Trigonal BaSc2FeO6 from first principles

BaSc2FeO6 was modelled from SrSc2FeO6 (R-3; itself made from CaLa2FeO6 by substitution) by replacing Sr by Ba.

Structure relaxed by r2SCAN in the program VASP. Also run on that structure: the hybrid HSEsol (VASP). Relaxed separately: PBEsol (VASP) and the machine-learned potential CHGNet 0.3.0.

Computing times, on virtual CPUs of a shared Intel Xeon server
Method | k-points | One run
r2SCAN (VASP) | 8×8×8 | not given
r2SCAN (GPAW) | 8×8×8 | 15 min on 8 CPUs
PBEsol (VASP) | 8×8×8 | not given
LAK (VASP) | 8×8×8 | not given
HSEsol (VASP) | 4×4×4 | not given
CHGNet 0.3.0 | n/a | under 1 s on 1 CPU
One run is the wall time to compute the 10-atom cell from scratch, at fixed geometry with those k-points, plus any analysis of its bands, orbitals and charges, which differs between methods.

The density of states is a broadened average over interpolated bands, and can be 20% or more from the value at the Fermi level itself. The spins were started parallel, and another order may lie lower.

data_BaSc2FeO6
_symmetry_space_group_name_H-M 'R-3'
_symmetry_Int_Tables_number 148
_cell_length_a 5.742
_cell_length_b 5.742
_cell_length_c 13.926
_cell_angle_alpha 90
_cell_angle_beta 90
_cell_angle_gamma 120
loop_
_atom_site_label
_atom_site_fract_x
_atom_site_fract_y
_atom_site_fract_z
O1 0.2913 0.2256 0.082
Sc1 0 0 0.1967
Fe1 0 0 0
Ba1 0 0 0.5

Property | Method and value
Band gap (eV) | r2SCAN gives 0.65, HSEsol gives 2.83, PBEsol gives 0.00
Formation energy (eV/atom) | r2SCAN gives −2.775, PBEsol gives −2.611
Spin moment per atom (μB) | r2SCAN gives 0.20, HSEsol gives 0.20, PBEsol gives 0.20
Volume per atom (Å³) | r2SCAN gives 13.25, PBEsol gives 13.00, CHGNet 0.3.0 gives 14.32
Bulk modulus (GPa) | CHGNet 0.3.0 gives 88
Density of states at E_F (states/eV per atom) | PBEsol gives 0.54

In r2SCAN the valence edge is mainly Fe d and O p; the conduction edge is mainly Fe d. In GPAW, r2SCAN converged to another spin state.

At 0 K, CHGNet 0.3.0 finds it unstable, with imaginary vibration at the zone centre (down to 42i cm⁻¹).